Relaxed structures: BiPO4

In BiPO4, every Bi atom was replaced by As, In or Sb. Each began in the structure of BiPO4, and the atoms and the lattice relaxed within its symmetry.

BiPO4 (Cmcm), relaxed in optB86b-vdW (VASP):
{"group": "Cmcm", "cell": {"a": 7.011, "b": 6.362, "c": 7.18}, "sites": [["Bi", "4c", 0, 0.1365, 0.75], ["O", "8f", 0, 0.1928, 0.0808], ["O", "8g", 0.1766, 0.4927, 0.25], ["P", "4c", 0, 0.3468, 0.25]]}

BiPO4 (Cmcm), relaxed in r2SCAN+D3(BJ) (our DFT code):
{"group": "Cmcm", "cell": {"a": 6.97, "b": 6.362, "c": 7.164}, "sites": [["Bi", "4c", 0, 0.1341, 0.75], ["O", "8f", 0, 0.1905, 0.0819], ["O", "8g", 0.1765, 0.4874, 0.25], ["P", "4c", 0, 0.3439, 0.25]]}

BiPO4 (Cmcm), relaxed in OFR2 (VASP):
{"group": "Cmcm", "cell": {"a": 6.984, "b": 6.353, "c": 7.184}, "sites": [["Bi", "4c", 0, 0.1351, 0.75], ["O", "8f", 0, 0.1895, 0.0811], ["O", "8g", 0.1774, 0.4904, 0.25], ["P", "4c", 0, 0.3446, 0.25]]}

BiPO4 (Cmcm), relaxed in PBEsol+D3 (SIESTA):
{"group": "Cmcm", "cell": {"a": 6.974, "b": 6.301, "c": 7.18}, "sites": [["Bi", "4c", 0, 0.1449, 0.75], ["O", "8f", 0, 0.1929, 0.0798], ["O", "8g", 0.1776, 0.4985, 0.25], ["P", "4c", 0, 0.348, 0.25]]}

AsPO4 (Cmcm), relaxed in r2SCAN (our DFT code):
{"group": "Cmcm", "cell": {"a": 6.608, "b": 6.421, "c": 7.497}, "sites": [["As", "4c", 0, 0.0546, 0.75], ["O", "8f", 0, 0.1752, 0.0951], ["O", "8g", 0.1858, 0.4813, 0.25], ["P", "4c", 0, 0.3453, 0.25]]}

AsPO4 (Cmcm), relaxed in PBEsol (our DFT code):
{"group": "Cmcm", "cell": {"a": 6.608, "b": 6.449, "c": 7.316}, "sites": [["As", "4c", 0, 0.0603, 0.75], ["O", "8f", 0, 0.173, 0.0903], ["O", "8g", 0.1863, 0.4796, 0.25], ["P", "4c", 0, 0.3422, 0.25]]}

AsPO4 (Cmcm), relaxed in optB86b-vdW (VASP):
{"group": "Cmcm", "cell": {"a": 6.637, "b": 6.401, "c": 7.164}, "sites": [["As", "4c", 0, 0.0634, 0.75], ["O", "8f", 0, 0.1785, 0.0862], ["O", "8g", 0.186, 0.4871, 0.25], ["P", "4c", 0, 0.3483, 0.25]]}

AsPO4 (Cmcm), relaxed in r2SCAN+D3(BJ) (our DFT code):
{"group": "Cmcm", "cell": {"a": 6.589, "b": 6.365, "c": 7.35}, "sites": [["As", "4c", 0, 0.0556, 0.75], ["O", "8f", 0, 0.1776, 0.0921], ["O", "8g", 0.1862, 0.4858, 0.25], ["P", "4c", 0, 0.3484, 0.25]]}

AsPO4 (Cmcm), relaxed in OFR2 (VASP):
{"group": "Cmcm", "cell": {"a": 6.603, "b": 6.393, "c": 7.303}, "sites": [["As", "4c", 0, 0.0595, 0.75], ["O", "8f", 0, 0.1758, 0.0894], ["O", "8g", 0.1865, 0.4865, 0.25], ["P", "4c", 0, 0.3472, 0.25]]}

AsPO4 (Cmcm), relaxed in PBEsol+D3 (SIESTA):
{"group": "Cmcm", "cell": {"a": 6.611, "b": 6.235, "c": 6.981}, "sites": [["As", "4c", 0, 0.0743, 0.75], ["O", "8f", 0, 0.1815, 0.08], ["O", "8g", 0.1868, 0.4996, 0.25], ["P", "4c", 0, 0.3543, 0.25]]}

InPO4 (Cmcm), relaxed in r2SCAN (our DFT code):
{"group": "Cmcm", "cell": {"a": 6.588, "b": 6.952, "c": 6.412}, "sites": [["In", "4c", 0, 0.0984, 0.75], ["O", "8f", 0, 0.1878, 0.0637], ["O", "8g", 0.1869, 0.4592, 0.25], ["P", "4c", 0, 0.3312, 0.25]]}

InPO4 (Cmcm), relaxed in PBEsol (our DFT code):
{"group": "Cmcm", "cell": {"a": 6.585, "b": 7.205, "c": 6.429}, "sites": [["In", "4c", 0, 0.0921, 0.75], ["O", "8f", 0, 0.181, 0.0641], ["O", "8g", 0.1866, 0.4471, 0.25], ["P", "4c", 0, 0.3216, 0.25]]}

InPO4 (Cmcm), relaxed in optB86b-vdW (VASP) (doubtful: it relaxed to a cell whose proportions differ from the given one's by over 8%):
{"group": "Cmcm", "cell": {"a": 6.614, "b": 6.439, "c": 6.509}, "sites": [["In", "4c", 0, 0.1239, 0.75], ["O", "8f", 0, 0.1949, 0.065], ["O", "8g", 0.1874, 0.4896, 0.25], ["P", "4c", 0, 0.3483, 0.25]]}

InPO4 (Cmcm), relaxed in r2SCAN+D3(BJ) (our DFT code) (doubtful: it relaxed to a cell whose proportions differ from the given one's by over 8%):
{"group": "Cmcm", "cell": {"a": 6.573, "b": 6.396, "c": 6.46}, "sites": [["In", "4c", 0, 0.1216, 0.75], ["O", "8f", 0, 0.1957, 0.0644], ["O", "8g", 0.1875, 0.4883, 0.25], ["P", "4c", 0, 0.3481, 0.25]]}

InPO4 (Cmcm), relaxed in OFR2 (VASP) (doubtful: it relaxed to a cell whose proportions differ from the given one's by over 8%):
{"group": "Cmcm", "cell": {"a": 6.595, "b": 6.387, "c": 6.496}, "sites": [["In", "4c", 0, 0.124, 0.75], ["O", "8f", 0, 0.1939, 0.0647], ["O", "8g", 0.1879, 0.4915, 0.25], ["P", "4c", 0, 0.3489, 0.25]]}

InPO4 (Cmcm), relaxed in PBEsol+D3 (SIESTA) (doubtful: it relaxed to a cell whose proportions differ from the given one's by over 8%):
{"group": "Cmcm", "cell": {"a": 6.598, "b": 6.182, "c": 6.558}, "sites": [["In", "4c", 0, 0.1362, 0.75], ["O", "8f", 0, 0.1964, 0.0659], ["O", "8g", 0.1876, 0.4938, 0.75], ["P", "4c", 0, 0.3556, 0.25]]}

SbPO4 (Cmcm), unstable to distortion according to a learned potential, relaxed in r2SCAN (our DFT code):
{"group": "Cmcm", "cell": {"a": 6.841, "b": 6.598, "c": 7.377}, "sites": [["O", "8f", 0, 0.1674, 0.0904], ["O", "8g", 0.1803, 0.4602, 0.25], ["P", "4c", 0, 0.326, 0.25], ["Sb", "4c", 0, 0.1032, 0.75]]}

SbPO4 (Cmcm), unstable to distortion according to a learned potential, relaxed in PBEsol (our DFT code):
{"group": "Cmcm", "cell": {"a": 6.85, "b": 6.53, "c": 7.293}, "sites": [["O", "8f", 0, 0.1707, 0.0872], ["O", "8g", 0.1807, 0.4679, 0.25], ["P", "4c", 0, 0.3304, 0.25], ["Sb", "4c", 0, 0.1069, 0.75]]}

SbPO4 (Cmcm), unstable to distortion according to a learned potential, relaxed in optB86b-vdW (VASP):
{"group": "Cmcm", "cell": {"a": 6.87, "b": 6.49, "c": 7.221}, "sites": [["O", "8f", 0, 0.1758, 0.085], ["O", "8g", 0.1806, 0.4749, 0.25], ["P", "4c", 0, 0.336, 0.25], ["Sb", "4c", 0, 0.11, 0.75]]}

SbPO4 (Cmcm), unstable to distortion according to a learned potential, relaxed in r2SCAN+D3(BJ) (our DFT code):
{"group": "Cmcm", "cell": {"a": 6.82, "b": 6.537, "c": 7.298}, "sites": [["O", "8f", 0, 0.1698, 0.0888], ["O", "8g", 0.1807, 0.4648, 0.25], ["P", "4c", 0, 0.3291, 0.25], ["Sb", "4c", 0, 0.1052, 0.75]]}

SbPO4 (Cmcm), unstable to distortion according to a learned potential, relaxed in OFR2 (VASP):
{"group": "Cmcm", "cell": {"a": 6.83, "b": 6.519, "c": 7.275}, "sites": [["O", "8f", 0, 0.1703, 0.0867], ["O", "8g", 0.1814, 0.4698, 0.25], ["P", "4c", 0, 0.3315, 0.25], ["Sb", "4c", 0, 0.1068, 0.75]]}

SbPO4 (Cmcm), unstable to distortion according to a learned potential, relaxed in PBEsol+D3 (SIESTA):
{"group": "Cmcm", "cell": {"a": 6.849, "b": 6.296, "c": 7.137}, "sites": [["O", "8f", 0, 0.1835, 0.0808], ["O", "8g", 0.181, 0.4928, 0.25], ["P", "4c", 0, 0.3452, 0.25], ["Sb", "4c", 0, 0.1244, 0.75]]}

InPO4 (Cmcm), held on the lattice of BiPO4, relaxed in r2SCAN (our DFT code):
{"group": "Cmcm", "cell": {"a": 6.994, "b": 6.399, "c": 7.202}, "sites": [["In", "4c", 0, 0.1109, 0.75], ["O", "8f", 0, 0.1835, 0.0791], ["O", "8g", 0.1807, 0.4749, 0.25], ["P", "4c", 0, 0.3366, 0.25]]}

InPO4 (Cmcm), held on the lattice of BiPO4, relaxed in PBEsol (our DFT code):
{"group": "Cmcm", "cell": {"a": 6.996, "b": 6.355, "c": 7.199}, "sites": [["In", "4c", 0, 0.1139, 0.75], ["O", "8f", 0, 0.1833, 0.0788], ["O", "8g", 0.1804, 0.4809, 0.25], ["P", "4c", 0, 0.3388, 0.25]]}

InPO4 (Cmcm), held on the lattice of BiPO4, relaxed in optB86b-vdW (VASP):
{"group": "Cmcm", "cell": {"a": 7.011, "b": 6.361, "c": 7.18}, "sites": [["In", "4c", 0, 0.1195, 0.75], ["O", "8f", 0, 0.1856, 0.0779], ["O", "8g", 0.1798, 0.4848, 0.25], ["P", "4c", 0, 0.3411, 0.25]]}

InPO4 (Cmcm), held on the lattice of BiPO4, relaxed in r2SCAN+D3(BJ) (our DFT code):
{"group": "Cmcm", "cell": {"a": 6.97, "b": 6.361, "c": 7.164}, "sites": [["In", "4c", 0, 0.1137, 0.75], ["O", "8f", 0, 0.1847, 0.0783], ["O", "8g", 0.1808, 0.4783, 0.25], ["P", "4c", 0, 0.3383, 0.25]]}

InPO4 (Cmcm), held on the lattice of BiPO4, relaxed in OFR2 (VASP):
{"group": "Cmcm", "cell": {"a": 6.983, "b": 6.354, "c": 7.185}, "sites": [["In", "4c", 0, 0.1163, 0.75], ["O", "8f", 0, 0.1837, 0.0778], ["O", "8g", 0.1811, 0.4828, 0.25], ["P", "4c", 0, 0.3396, 0.25]]}

InPO4 (Cmcm), held on the lattice of BiPO4, relaxed in PBEsol+D3 (SIESTA):
{"group": "Cmcm", "cell": {"a": 6.974, "b": 6.301, "c": 7.18}, "sites": [["In", "4c", 0, 0.1286, 0.75], ["O", "8f", 0, 0.1852, 0.0776], ["O", "8g", 0.1801, 0.4931, 0.25], ["P", "4c", 0, 0.3436, 0.25]]}
